Relaxed structures: WO3

In WO3, one W atom in 8 was replaced by Zn, Ga or Re. All runs used one cell of 32 atoms, in which the atoms and the lattice relaxed.

WO3 (P4/nmm), relaxed in MS0 (VASP):
{"group": "P4/nmm", "origin": 2, "cell": {"a": 5.329, "c": 3.947}, "sites": [["O", "2c", 0.25, 0.25, 0.51], ["O", "4d", 0, 0, 0], ["W", "2c", 0.25, 0.25, 0.0645]]}

Ga substituting for W in WO3 (P4/nmm), 1 in 8, relaxed in r2SCAN (VASP):
{"group": "I4mm", "cell": {"a": 10.736, "c": 7.743}, "sites": [["Ga", "2a", 0, 0, 0.2575], ["O", "2a", 0, 0, 0.5115], ["O", "2a", 0, 0, 0.9976], ["O", "4b", 0, 0.5, 0.0079], ["O", "8c", 0.1262, 0.1262, 0.752], ["O", "8c", 0.1264, 0.1264, 0.249], ["O", "8c", 0.2499, 0.2499, 0.995], ["O", "16e", 0.124, 0.3751, 0.7516], ["W", "2a", 0, 0, 0.7565], ["W", "4b", 0, 0.5, 0.28], ["W", "8c", 0.2438, 0.2438, 0.2263]]}

Ga substituting for W in WO3 (P4/nmm), 1 in 8, relaxed in PBEsol (VASP):
{"group": "I4mm", "cell": {"a": 10.745, "c": 7.712}, "sites": [["Ga", "2a", 0, 0, 0.7564], ["O", "2a", 0, 0, 0.0106], ["O", "2a", 0, 0, 0.4971], ["O", "4b", 0, 0.5, 0.008], ["O", "8c", 0.1263, 0.1263, 0.2518], ["O", "8c", 0.1265, 0.1265, 0.7485], ["O", "8c", 0.2498, 0.2498, 0.9949], ["O", "16e", 0.124, 0.3752, 0.2516], ["W", "2a", 0, 0, 0.2547], ["W", "4b", 0, 0.5, 0.2773], ["W", "8c", 0.2443, 0.2443, 0.7293]]}

Ga substituting for W in WO3 (P4/nmm), 1 in 8, relaxed in MS0 (VASP):
{"group": "I4mm", "cell": {"a": 10.732, "c": 7.75}, "sites": [["Ga", "2a", 0, 0, 0.2603], ["O", "2a", 0, 0, 0.5128], ["O", "2a", 0, 0, 0.998], ["O", "4b", 0, 0.5, 0.0077], ["O", "8c", 0.1263, 0.1263, 0.7518], ["O", "8c", 0.1263, 0.1263, 0.2484], ["O", "8c", 0.2499, 0.2499, 0.9948], ["O", "16e", 0.124, 0.3752, 0.7515], ["W", "2a", 0, 0, 0.7586], ["W", "4b", 0, 0.5, 0.28], ["W", "8c", 0.2439, 0.2439, 0.2257]]}

Ga substituting for W in WO3 (P4/nmm), 1 in 8, relaxed in LDA (SIESTA):
{"group": "I4mm", "cell": {"a": 10.677, "c": 7.646}, "sites": [["Ga", "2a", 0, 0, 0.7571], ["O", "2a", 0, 0, 0.0108], ["O", "2a", 0, 0, 0.4978], ["O", "4b", 0, 0.5, 0.0098], ["O", "8c", 0.1264, 0.1264, 0.7481], ["O", "8c", 0.1265, 0.1265, 0.2515], ["O", "8c", 0.2497, 0.2497, 0.9934], ["O", "16e", 0.1239, 0.375, 0.2517], ["W", "2a", 0, 0, 0.2558], ["W", "4b", 0, 0.5, 0.2772], ["W", "8c", 0.2445, 0.2445, 0.7297]]}

Re substituting for W in WO3 (P4/nmm), 1 in 8, relaxed in r2SCAN (VASP):
{"group": "I4mm", "cell": {"a": 10.663, "c": 7.823}, "sites": [["O", "2a", 0, 0, 0.5059], ["O", "2a", 0, 0, 0.9996], ["O", "4b", 0, 0.5, 0.0072], ["O", "8c", 0.1232, 0.1232, 0.7501], ["O", "8c", 0.1248, 0.1248, 0.2474], ["O", "8c", 0.2494, 0.2494, 0.4944], ["O", "16e", 0.1248, 0.3744, 0.7513], ["Re", "2a", 0, 0, 0.7753], ["W", "2a", 0, 0, 0.2792], ["W", "4b", 0, 0.5, 0.2821], ["W", "8c", 0.2495, 0.2495, 0.2209]]}

Re substituting for W in WO3 (P4/nmm), 1 in 8, relaxed in PBEsol (VASP):
{"group": "I4mm", "cell": {"a": 10.687, "c": 7.752}, "sites": [["O", "2a", 0, 0, 0.0062], ["O", "2a", 0, 0, 0.5007], ["O", "4b", 0, 0.5, 0.0078], ["O", "8c", 0.1233, 0.1233, 0.2497], ["O", "8c", 0.1248, 0.1248, 0.7476], ["O", "8c", 0.2495, 0.2495, 0.994], ["O", "16e", 0.1248, 0.3745, 0.2513], ["Re", "2a", 0, 0, 0.271], ["W", "2a", 0, 0, 0.7744], ["W", "4b", 0, 0.5, 0.2787], ["W", "8c", 0.2495, 0.2495, 0.7249]]}

Re substituting for W in WO3 (P4/nmm), 1 in 8, relaxed in MS0 (VASP):
{"group": "I4mm", "cell": {"a": 10.669, "c": 7.809}, "sites": [["O", "2a", 0, 0, 0.5056], ["O", "2a", 0, 0, 0.9994], ["O", "4b", 0, 0.5, 0.0074], ["O", "8c", 0.1231, 0.1231, 0.7497], ["O", "8c", 0.1248, 0.1248, 0.2475], ["O", "8c", 0.2495, 0.2495, 0.4946], ["O", "16e", 0.1248, 0.3744, 0.7514], ["Re", "2a", 0, 0, 0.7737], ["W", "2a", 0, 0, 0.2777], ["W", "4b", 0, 0.5, 0.2817], ["W", "8c", 0.2495, 0.2495, 0.2217]]}

Re substituting for W in WO3 (P4/nmm), 1 in 8, relaxed in LDA (SIESTA):
{"group": "I4mm", "cell": {"a": 10.617, "c": 7.67}, "sites": [["O", "2a", 0, 0, 0.0016], ["O", "2a", 0, 0, 0.5077], ["O", "4b", 0, 0.5, 0.0103], ["O", "8c", 0.123, 0.123, 0.7499], ["O", "8c", 0.1248, 0.1248, 0.2469], ["O", "8c", 0.2493, 0.2493, 0.4921], ["O", "16e", 0.1247, 0.3744, 0.7515], ["Re", "2a", 0, 0, 0.77], ["W", "2a", 0, 0, 0.2729], ["W", "4b", 0, 0.5, 0.2789], ["W", "8c", 0.2496, 0.2496, 0.2254]]}
